Relaxed structures: ZrBeSi

In ZrBeSi, one Si atom in 8 was replaced by Al, Ge or In. All runs used one cell of 24 atoms, in which the atoms and the lattice relaxed.

ZrBeSi (P63/mmc), relaxed in PBEsol (VASP):
{"group": "P6_3/mmc", "cell": {"a": 3.72, "c": 7.131}, "sites": [["Be", "2d", "1/3", "2/3", 0.75], ["Si", "2c", "1/3", "2/3", 0.25], ["Zr", "2a", 0, 0, 0]]}

Al substituting for Si in ZrBeSi (P63/mmc), 1 in 8, relaxed in PBEsol (VASP):
{"group": "P-6m2", "cell": {"a": 7.499, "c": 7.103}, "sites": [["Al", "1a", 0, 0, 0], ["Be", "1b", 0, 0, 0.5], ["Be", "1e", "2/3", "1/3", 0], ["Be", "3j", 0.17, 0.3401, 0], ["Be", "3k", 0.001, 0.5005, 0.5], ["Si", "1f", "2/3", "1/3", 0.5], ["Si", "3j", 0.5004, 0.0008, 0], ["Si", "3k", 0.1668, 0.3335, 0.5], ["Zr", "2h", "1/3", "2/3", 0.2496], ["Zr", "6n", 0.3384, 0.1692, 0.2517]]}

Ge substituting for Si in ZrBeSi (P63/mmc), 1 in 8, relaxed in PBEsol (VASP):
{"group": "P-6m2", "cell": {"a": 7.452, "c": 7.142}, "sites": [["Be", "1a", 0, 0, 0], ["Be", "1d", "1/3", "2/3", 0.5], ["Be", "3j", 0.5014, 0.0029, 0], ["Be", "3k", 0.3332, 0.1666, 0.5], ["Ge", "1c", "1/3", "2/3", 0], ["Si", "1b", 0, 0, 0.5], ["Si", "3j", 0.3329, 0.1664, 0], ["Si", "3k", 0.0002, 0.5001, 0.5], ["Zr", "2i", "2/3", "1/3", 0.2501], ["Zr", "6n", 0.1655, 0.331, 0.2512]]}

In substituting for Si in ZrBeSi (P63/mmc), 1 in 8, relaxed in PBEsol (VASP):
{"group": "P-6m2", "cell": {"a": 7.544, "c": 7.132}, "sites": [["Be", "1b", 0, 0, 0.5], ["Be", "1e", "2/3", "1/3", 0], ["Be", "3j", 0.1741, 0.3483, 0], ["Be", "3k", 0.0011, 0.5006, 0.5], ["In", "1a", 0, 0, 0], ["Si", "1f", "2/3", "1/3", 0.5], ["Si", "3j", 0.501, 0.002, 0], ["Si", "3k", 0.1666, 0.3332, 0.5], ["Zr", "2h", "1/3", "2/3", 0.2503], ["Zr", "6n", 0.3445, 0.1722, 0.2545]]}
